Orthorhombic In3Al2NSb4 from first principles

This crystal was modelled from In3Al2NP4 (Imm2; itself made from InP by substitution) by replacing P by Sb.

Method
r2SCAN: meta-GGA DFT (VASP), gave the structure
PBEsol: plane-wave DFT (VASP), relaxed for itself
SevenNet-l3i5: machine-learned potential, relaxed for itself

Computing times, on virtual CPUs of a shared Intel Xeon server
Method | k-points | One run
r2SCAN (VASP) | 8×8×8 | not given
r2SCAN (GPAW) | 8×8×8 | 1.7 h on 8 CPUs
PBEsol (VASP) | 8×8×8 | not given
r2SCAN+rVV10 (VASP) | 8×8×8 | not given
rMS-RPBEl (VASP) | 8×8×8 | not given
HSE06 (VASP) | 8×8×8 | not given
SevenNet-l3i5 | n/a | under 1 s on 1 CPU
One run is the wall time to compute the 10-atom cell from scratch, at fixed geometry with those k-points, plus any analysis of its bands, orbitals and charges, which differs between methods. HSE06 (VASP) takes its exact exchange from every second k-point along each axis.

The density of states is a broadened average over interpolated bands, and can be 20% or more from the value at the Fermi level itself.

Structure
data_In3Al2NSb4
_symmetry_space_group_name_H-M 'Imm2'
_symmetry_Int_Tables_number 44
_cell_length_a 4.332
_cell_length_b 21.661
_cell_length_c 5.892
_cell_angle_alpha 90
_cell_angle_beta 90
_cell_angle_gamma 90
loop_
_atom_site_label
_atom_site_fract_x
_atom_site_fract_y
_atom_site_fract_z
N1 0 0 0.2083
Al1 0 0.0712 0.03
Sb1 0 0.4103 0.2663
Sb2 0 0.1825 0.242
In1 0 0.2975 0.0294
In2 0.5 0 0.4063

Properties
Method | Formation energy (eV/atom) | Volume per atom (Å³) | Bulk modulus (GPa) | Density of states at E_F (states/eV per atom)
r2SCAN | −0.226 | 27.65 | n/a | 0.07
PBEsol | −0.097 | 27.18 | n/a | 0.09
SevenNet-l3i5 | −0.113 | 28.85 | 43 | n/a

It has no band gap in r2SCAN. It has none in HSE06 either.

Stability
At 0 K, SevenNet-l3i5 finds it unstable, with imaginary vibration in a supercell of 80 atoms (down to 78i cm⁻¹).